Relaxed structures: ZrB12

Films of ZrB12 with (001) faces were cut to different thicknesses. Each has the bulk's composition, and bare surfaces. The in-plane lattice was held at the bulk's, and all atoms relaxed.

ZrB12 (Fm-3m), relaxed in r2SCAN+SOC:
{"group": "Fm-3m", "cell": {"a": 7.392}, "sites": [["B", "48i", 0, 0.1696, 0.3304], ["Zr", "4a", 0, 0, 0]]}

The (001) surface of ZrB12 (Fm-3m), 3.7 Å film, relaxed in r2SCAN:
13
Lattice="5.2268 0 0 0 5.2268 0 0 0 15.4969" pbc="T T F"
B 0.832 0.832 6.516
B 4.394 0.832 6.516
B 0.832 4.394 6.516
B 4.394 4.394 6.516
B 1.79 0 7.748
B 3.437 0 7.748
B 0 1.79 7.748
Zr 2.613 2.613 7.748
B 0 3.437 7.748
B 0.832 0.832 8.981
B 4.394 0.832 8.981
B 0.832 4.394 8.981
B 4.394 4.394 8.981

The (001) surface of ZrB12 (Fm-3m), 3.7 Å film, relaxed in r2SCAN+SOC:
13
Lattice="5.2269 0 0 0 5.2269 0 0 0 15.4969" pbc="T T F"
B 0.833 0.833 6.516
B 4.394 0.833 6.516
B 0.833 4.394 6.516
B 4.394 4.394 6.516
B 1.79 0 7.748
B 3.437 0 7.748
B 0 1.79 7.748
Zr 2.613 2.613 7.748
B 0 3.437 7.748
B 0.833 0.833 8.981
B 4.394 0.833 8.981
B 0.833 4.394 8.981
B 4.394 4.394 8.981

The (001) surface of ZrB12 (Fm-3m), 7.4 Å film, relaxed in r2SCAN:
26
Lattice="5.2268 0 0 0 5.2268 0 0 0 19.1791" pbc="T T F"
B 0.841 0.841 6.546
B 4.386 0.841 6.546
B 0.841 4.386 6.546
B 4.386 4.386 6.546
B 1.789 0 7.731
B 3.438 0 7.731
B 0 1.789 7.731
B 0 3.438 7.731
Zr 2.613 2.613 7.829
B 0.886 0.886 8.997
B 4.341 0.886 8.997
B 0.886 4.341 8.997
B 4.341 4.341 8.997
B 1.727 1.727 10.182
B 3.5 1.727 10.182
B 1.727 3.5 10.182
B 3.5 3.5 10.182
Zr 0 0 11.35
B 2.613 0.824 11.448
B 0.824 2.613 11.448
B 4.403 2.613 11.448
B 2.613 4.403 11.448
B 1.772 1.772 12.633
B 3.455 1.772 12.633
B 1.772 3.455 12.633
B 3.455 3.455 12.633

The (001) surface of ZrB12 (Fm-3m), 7.4 Å film, relaxed in r2SCAN+SOC:
26
Lattice="5.2269 0 0 0 5.2269 0 0 0 19.1791" pbc="T T F"
B 0.842 0.842 6.546
B 4.385 0.842 6.546
B 0.842 4.385 6.546
B 4.385 4.385 6.546
B 1.789 0 7.731
B 3.438 0 7.731
B 0 1.789 7.731
B 0 3.438 7.731
Zr 2.613 2.613 7.827
B 0.886 0.886 8.997
B 4.341 0.886 8.997
B 0.886 4.341 8.997
B 4.341 4.341 8.997
B 1.728 1.728 10.182
B 3.499 1.728 10.182
B 1.728 3.499 10.182
B 3.499 3.499 10.182
Zr 0 0 11.352
B 2.613 0.824 11.448
B 0.824 2.613 11.448
B 4.403 2.613 11.448
B 2.613 4.403 11.448
B 1.772 1.772 12.633
B 3.455 1.772 12.633
B 1.772 3.455 12.633
B 3.455 3.455 12.633

The (001) surface of ZrB12 (Fm-3m), 11.0 Å film, relaxed in r2SCAN:
39
Lattice="5.2268 0 0 0 5.2268 0 0 0 22.8613" pbc="T T F"
B 0.84 0.84 6.567
B 4.387 0.84 6.567
B 0.84 4.387 6.567
B 4.387 4.387 6.567
B 1.793 0 7.735
B 3.433 0 7.735
B 0 1.793 7.735
B 0 3.433 7.735
Zr 2.613 2.613 7.856
B 0.882 0.882 8.995
B 4.345 0.882 8.995
B 0.882 4.345 8.995
B 4.345 4.345 8.995
B 1.728 1.728 10.171
B 3.498 1.728 10.171
B 1.728 3.498 10.171
B 3.498 3.498 10.171
Zr 0 0 11.431
B 2.613 0.84 11.431
B 0.84 2.613 11.431
B 4.387 2.613 11.431
B 2.613 4.387 11.431
B 1.728 1.728 12.691
B 3.498 1.728 12.691
B 1.728 3.498 12.691
B 3.498 3.498 12.691
B 0.882 0.882 13.867
B 4.345 0.882 13.867
B 0.882 4.345 13.867
B 4.345 4.345 13.867
Zr 2.613 2.613 15.005
B 1.793 0 15.127
B 3.433 0 15.127
B 0 1.793 15.127
B 0 3.433 15.127
B 0.84 0.84 16.294
B 4.387 0.84 16.294
B 0.84 4.387 16.294
B 4.387 4.387 16.294

The (001) surface of ZrB12 (Fm-3m), 11.0 Å film, relaxed in PBEsol:
39
Lattice="5.2074 0 0 0 5.2074 0 0 0 22.8613" pbc="T T F"
B 0.841 0.841 6.573
B 4.366 0.841 6.573
B 0.841 4.366 6.573
B 4.366 4.366 6.573
B 1.784 0 7.746
B 3.423 0 7.746
B 0 1.784 7.746
B 0 3.423 7.746
Zr 2.604 2.604 7.887
B 0.878 0.878 8.999
B 4.329 0.878 8.999
B 0.878 4.329 8.999
B 4.329 4.329 8.999
B 1.722 1.722 10.175
B 3.486 1.722 10.175
B 1.722 3.486 10.175
B 3.486 3.486 10.175
Zr 0 0 11.431
B 2.604 0.838 11.431
B 0.838 2.604 11.431
B 4.369 2.604 11.431
B 2.604 4.369 11.431
B 1.722 1.722 12.686
B 3.486 1.722 12.686
B 1.722 3.486 12.686
B 3.486 3.486 12.686
B 0.878 0.878 13.863
B 4.329 0.878 13.863
B 0.878 4.329 13.863
B 4.329 4.329 13.863
Zr 2.604 2.604 14.975
B 1.784 0 15.115
B 3.423 0 15.115
B 0 1.784 15.115
B 0 3.423 15.115
B 0.841 0.841 16.288
B 4.366 0.841 16.288
B 0.841 4.366 16.288
B 4.366 4.366 16.288

The (001) surface of ZrB12 (Fm-3m), 11.0 Å film, relaxed in r2SCAN+SOC:
39
Lattice="5.2269 0 0 0 5.2269 0 0 0 22.8613" pbc="T T F"
B 0.84 0.84 6.567
B 4.387 0.84 6.567
B 0.84 4.387 6.567
B 4.387 4.387 6.567
B 1.793 0 7.734
B 3.434 0 7.734
B 0 1.793 7.734
B 0 3.434 7.734
Zr 2.613 2.613 7.856
B 0.882 0.882 8.994
B 4.345 0.882 8.994
B 0.882 4.345 8.994
B 4.345 4.345 8.994
B 1.728 1.728 10.17
B 3.498 1.728 10.17
B 1.728 3.498 10.17
B 3.498 3.498 10.17
Zr 0 0 11.431
B 2.613 0.84 11.431
B 0.84 2.613 11.431
B 4.387 2.613 11.431
B 2.613 4.387 11.431
B 1.728 1.728 12.691
B 3.498 1.728 12.691
B 1.728 3.498 12.691
B 3.498 3.498 12.691
B 0.882 0.882 13.867
B 4.345 0.882 13.867
B 0.882 4.345 13.867
B 4.345 4.345 13.867
Zr 2.613 2.613 15.005
B 1.793 0 15.127
B 3.434 0 15.127
B 0 1.793 15.127
B 0 3.434 15.127
B 0.84 0.84 16.295
B 4.387 0.84 16.295
B 0.84 4.387 16.295
B 4.387 4.387 16.295
